Relaxed structures: MoCoNiCu

Shear strain was applied to MoCoNiCu between [110] and [001]. The strain is the decrease of the right angle between them, in hundredths of a radian. Only the atoms relaxed in the strained cells.

MoCoNiCu (I-4m2), +0.75% shear strain between [110] and [001], relaxed in PBE (VASP):
{"group": "C2", "cell": {"a": 5.076, "b": 5.076, "c": 4.519, "beta": 123.74}, "sites": [["Co", "2a", 0, 0.4994, 0], ["Cu", "2a", 0, 0.9994, 0], ["Mo", "2b", 0, 0.2507, 0.5], ["Ni", "2b", 0, 0.7506, 0.5]]}

MoCoNiCu (I-4m2), +1.5% shear strain between [110] and [001], relaxed in PBE (VASP):
{"group": "C2", "cell": {"a": 5.076, "b": 5.076, "c": 4.503, "beta": 123.45}, "sites": [["Co", "2a", 0, 0.4987, 0], ["Cu", "2a", 0, 0.9987, 0], ["Mo", "2b", 0, 0.2514, 0.5], ["Ni", "2b", 0, 0.7512, 0.5]]}

MoCoNiCu (I-4m2), +2.25% shear strain between [110] and [001], relaxed in PBE (VASP):
{"group": "C2", "cell": {"a": 5.077, "b": 5.076, "c": 4.487, "beta": 123.15}, "sites": [["Co", "2a", 0, 0.4981, 0], ["Cu", "2a", 0, 0.9981, 0], ["Mo", "2b", 0, 0.252, 0.5], ["Ni", "2b", 0, 0.7517, 0.5]]}
